Relaxed structures: PdAu2Sn4

In PdAu2Sn4, every Pd atom was replaced by Ni, Cu or Ag. Each began in the structure of PdAu2Sn4, and the atoms and the lattice relaxed within its symmetry.

NiAu2Sn4 (R-3m), relaxed in PBEsol:
{"group": "R-3m", "cell": {"a": 4.352, "c": 27.663}, "sites": [["Au", "6c", 0, 0, 0.0929], ["Ni", "3a", 0, 0, 0], ["Sn", "6c", 0, 0, 0.2008], ["Sn", "6c", 0, 0, 0.3701]]}

CuAu2Sn4 (R-3m), relaxed in PBEsol:
{"group": "R-3m", "cell": {"a": 4.447, "c": 27.318}, "sites": [["Au", "6c", 0, 0, 0.0946], ["Cu", "3a", 0, 0, 0], ["Sn", "6c", 0, 0, 0.2021], ["Sn", "6c", 0, 0, 0.3738]]}

AgAu2Sn4 (R-3m), relaxed in PBEsol:
{"group": "R-3m", "cell": {"a": 4.52, "c": 27.888}, "sites": [["Ag", "3a", 0, 0, 0], ["Au", "6c", 0, 0, 0.0989], ["Sn", "6c", 0, 0, 0.2025], ["Sn", "6c", 0, 0, 0.38]]}

NiAu2Sn4 (R-3m), held on the lattice of PdAu2Sn4, relaxed in r2SCAN:
{"group": "R-3m", "cell": {"a": 4.435, "c": 28.352}, "sites": [["Au", "6c", 0, 0, 0.0925], ["Ni", "3a", 0, 0, 0], ["Sn", "6c", 0, 0, 0.2007], ["Sn", "6c", 0, 0, 0.3691]]}

NiAu2Sn4 (R-3m), held on the lattice of PdAu2Sn4, relaxed in PBEsol:
{"group": "R-3m", "cell": {"a": 4.419, "c": 28.05}, "sites": [["Au", "6c", 0, 0, 0.0927], ["Ni", "3a", 0, 0, 0], ["Sn", "6c", 0, 0, 0.2013], ["Sn", "6c", 0, 0, 0.3697]]}
